Relaxed structures: W3Mo2Ni

Films of W3Mo2Ni with (010) faces were cut to different thicknesses. Each has the bulk's composition, and bare surfaces. Indices refer to the conventional cell of the ordered crystal (Amm2). The in-plane lattice was held at the bulk's, and all atoms relaxed.

The (010) surface of W3Mo2Ni (Amm2), 4.8 Å film, relaxed in r2SCAN:
18
Lattice="4.3592 0 0 0 12.7982 0 0 0 16.2209" pbc="T T F"
Mo 0 1.658 6.04
W 2.18 0.214 6.388
Mo 0 10.939 6.595
Ni 2.18 8.812 6.77
W 2.18 4.322 6.871
W 0 5.923 6.881
W 0 0.291 8.11
Ni 2.18 1.92 8.11
Mo 0 3.467 8.11
W 2.18 6.747 8.11
Mo 0 8.889 8.11
W 2.18 10.935 8.11
W 2.18 4.322 9.35
W 0 5.923 9.34
Ni 2.18 8.812 9.451
Mo 0 10.939 9.626
W 2.18 0.214 9.833
Mo 0 1.658 10.181

The (010) surface of W3Mo2Ni (Amm2), 4.8 Å film, relaxed in PBEsol:
18
Lattice="4.3284 0 0 0 12.7299 0 0 0 16.2209" pbc="T T F"
Mo 0 1.707 6.071
W 2.164 0.249 6.387
Mo 0 10.845 6.612
W 2.164 4.291 6.835
Ni 2.164 8.746 6.77
W 0 5.884 6.854
W 0 0.278 8.11
Ni 2.164 1.929 8.11
Mo 0 3.489 8.11
W 2.164 6.658 8.11
Mo 0 8.813 8.11
W 2.164 10.863 8.11
W 2.164 4.291 9.386
W 0 5.884 9.367
Ni 2.164 8.746 9.451
Mo 0 10.845 9.608
W 2.164 0.249 9.834
Mo 0 1.707 10.15

The (010) surface of W3Mo2Ni (Amm2), 6.4 Å film, relaxed in r2SCAN:
24
Lattice="4.3592 0 0 0 12.7982 0 0 0 17.8313" pbc="T T F"
Mo 0 2.131 6.638
W 0 6.376 6.617
Mo 0 10.667 6.562
W 2.18 0.505 6.743
Ni 2.18 8.501 6.685
W 2.18 3.816 6.765
Mo 0 8.539 7.91
W 2.18 10.741 7.909
W 2.18 6.319 7.97
W 0 0.035 8.156
Mo 0 4.204 8.175
Ni 2.18 2.156 8.553
Ni 2.18 8.555 9.278
W 0 6.434 9.676
Mo 0 10.603 9.657
Mo 0 2.14 9.922
W 2.18 4.342 9.923
W 2.18 12.719 9.861
Ni 2.18 2.102 11.146
W 2.18 6.904 11.088
W 2.18 10.215 11.066
Mo 0 8.53 11.193
W 0 12.775 11.215
Mo 0 4.268 11.269

The (010) surface of W3Mo2Ni (Amm2), 6.4 Å film, relaxed in PBEsol:
24
Lattice="4.3284 0 0 0 12.7299 0 0 0 17.8313" pbc="T T F"
Mo 0 2.125 6.64
W 0 6.325 6.613
Mo 0 10.615 6.562
W 2.164 0.501 6.743
Ni 2.164 8.455 6.668
W 2.164 3.798 6.763
Mo 0 8.496 7.896
W 2.164 10.692 7.908
W 2.164 6.281 7.971
W 0 0.04 8.171
Mo 0 4.177 8.193
Ni 2.164 2.146 8.567
Ni 2.164 8.511 9.264
Mo 0 10.542 9.638
W 0 6.404 9.66
Mo 0 2.131 9.935
W 2.164 4.327 9.924
W 2.164 12.646 9.861
W 2.164 6.866 11.089
W 2.164 10.163 11.068
Ni 2.164 2.09 11.164
Mo 0 8.49 11.191
W 0 12.69 11.218
Mo 0 4.25 11.27

The (010) surface of W3Mo2Ni (Amm2), 8.1 Å film, relaxed in r2SCAN:
30
Lattice="4.3592 0 0 0 12.7982 0 0 0 19.4418" pbc="T T F"
Mo 0 2.128 6.603
W 0 6.502 6.624
Mo 0 10.557 6.599
W 2.18 0.513 6.673
W 2.18 3.81 6.667
Ni 2.18 8.508 6.673
W 2.18 6.422 8.015
Mo 0 8.54 8.045
W 2.18 10.634 8.002
Mo 0 4.27 8.125
W 0 12.75 8.109
Ni 2.18 2.182 8.448
Mo 0 2.078 9.721
W 2.18 4.353 9.721
W 0 6.482 9.721
Ni 2.18 8.518 9.721
Mo 0 10.564 9.721
W 2.18 12.745 9.721
Ni 2.18 2.182 10.994
Mo 0 4.27 11.317
W 0 12.75 11.333
W 2.18 6.422 11.427
Mo 0 8.54 11.397
W 2.18 10.634 11.439
W 2.18 0.513 12.769
Mo 0 2.128 12.839
W 2.18 3.81 12.775
W 0 6.502 12.817
Ni 2.18 8.508 12.768
Mo 0 10.557 12.843

The (010) surface of W3Mo2Ni (Amm2), 8.1 Å film, relaxed in PBEsol:
30
Lattice="4.3284 0 0 0 12.7299 0 0 0 19.4418" pbc="T T F"
Mo 0 2.116 6.622
W 0 6.451 6.627
Mo 0 10.505 6.606
W 2.164 0.492 6.678
W 2.164 3.815 6.68
Ni 2.164 8.466 6.653
W 2.164 6.394 8.018
Mo 0 8.496 8.038
W 2.164 10.573 8.003
Mo 0 4.248 8.134
W 0 12.683 8.117
Ni 2.164 2.166 8.454
Mo 0 2.069 9.721
W 2.164 4.333 9.721
W 0 6.454 9.721
Ni 2.164 8.477 9.721
Mo 0 10.499 9.721
W 2.164 12.67 9.721
Ni 2.164 2.166 10.987
Mo 0 4.248 11.308
W 0 12.683 11.325
W 2.164 6.394 11.424
Mo 0 8.496 11.403
W 2.164 10.573 11.438
W 2.164 0.492 12.763
Mo 0 2.116 12.819
W 2.164 3.815 12.762
W 0 6.451 12.814
Ni 2.164 8.466 12.789
Mo 0 10.505 12.836
